Relaxed structures: MnZn3

Films of MnZn3 with (111) faces were cut to different thicknesses. Each has the bulk's composition, and bare surfaces. The in-plane lattice was held at the bulk's, and all atoms relaxed.

The (111) surface of MnZn3 (Pm-3m), 4.4 Å film, spin-polarized, not the ground state, relaxed in PBE (Quantum ESPRESSO):
8
Lattice="5.3809 0 0 -2.6904 4.66 0 0 0 15.2033" pbc="T T F"
Zn 0 1.499 6.287
Zn -1.393 3.911 6.287
Zn 1.393 3.911 6.287
Mn 2.69 1.553 6.868
Mn 0 3.107 8.336
Zn 1.298 0.749 8.916
Zn 4.083 0.749 8.916
Zn 2.69 3.161 8.916

The (111) surface of MnZn3 (Pm-3m), 6.6 Å film, spin-polarized, not the ground state, relaxed in PBE (Quantum ESPRESSO):
12
Lattice="5.3809 0 0 -2.6904 4.66 0 0 0 17.4067" pbc="T T F"
Zn 0 1.541 6.389
Zn -1.356 3.889 6.389
Zn 1.356 3.889 6.389
Mn 2.69 1.553 6.454
Zn 1.345 0.777 8.703
Zn 4.036 0.777 8.703
Mn 0 3.107 8.703
Zn 2.69 3.107 8.703
Mn 0 0 10.952
Zn 2.69 0.012 11.017
Zn 1.356 2.324 11.017
Zn 4.025 2.324 11.017

The (111) surface of MnZn3 (Pm-3m), 8.8 Å film, spin-polarized, not the ground state, relaxed in PBE (Quantum ESPRESSO):
16
Lattice="5.3809 0 0 -2.6904 4.66 0 0 0 19.61" pbc="T T F"
Zn 0 1.531 6.371
Zn -1.365 3.895 6.371
Zn 1.365 3.895 6.371
Mn 2.69 1.553 6.495
Mn 0 3.107 8.607
Zn 1.337 0.772 8.709
Zn 4.044 0.772 8.709
Zn 2.69 3.116 8.709
Zn -1.337 2.335 10.901
Zn 1.337 2.335 10.901
Zn 0 4.65 10.901
Mn 0 0 11.003
Mn 2.69 1.553 13.115
Zn 0 1.576 13.239
Zn -1.326 3.872 13.239
Zn 1.326 3.872 13.239
